Relaxed structures: K2H6PbO6

In K2H6PbO6, every Pb atom was replaced by Si or Ge. Each began in the structure of K2H6PbO6, and the atoms and the lattice relaxed within its symmetry.

K2H6PbO6 (R-3), relaxed in r2SCAN:
{"group": "R-3", "cell": {"a": 6.647, "c": 12.819}, "sites": [["H", "18f", 0.0017, 0.4487, 0.1951], ["K", "6c", 0, 0, 0.2876], ["O", "18f", 0.0295, 0.4475, 0.7622], ["Pb", "3a", 0, 0, 0]]}

K2H6SiO6 (R-3), relaxed in PBEsol:
{"group": "R-3", "cell": {"a": 6.407, "c": 11.446}, "sites": [["H", "18f", 0.032, 0.5997, 0.8034], ["K", "6c", 0, 0, 0.3], ["O", "18f", 0.0699, 0.492, 0.7572], ["Si", "3a", 0, 0, 0]]}

K2H6GeO6 (R-3), relaxed in PBEsol:
{"group": "R-3", "cell": {"a": 6.491, "c": 11.658}, "sites": [["Ge", "3a", 0, 0, 0], ["H", "18f", 0.0232, 0.5912, 0.8055], ["K", "6c", 0, 0, 0.2981], ["O", "18f", 0.0587, 0.4816, 0.7609]]}

K2H6GeO6 (R-3), held on the lattice of K2H6PbO6, relaxed in r2SCAN:
{"group": "R-3", "cell": {"a": 6.645, "c": 12.828}, "sites": [["Ge", "3a", 0, 0, 0], ["H", "18f", 0.0352, 0.5781, 0.7931], ["K", "6c", 0, 0, 0.2904], ["O", "18f", 0.0667, 0.4756, 0.7512]]}

K2H6GeO6 (R-3), held on the lattice of K2H6PbO6, relaxed in PBEsol (doubtful: it relaxed to a cell whose proportions differ from the given one's by over 8%):
{"group": "R-3", "cell": {"a": 6.81, "c": 12.049}, "sites": [["Ge", "3a", 0, 0, 0], ["H", "18f", 0.0378, 0.5971, 0.7999], ["K", "6c", 0, 0, 0.3014], ["O", "18f", 0.0687, 0.4908, 0.758]]}
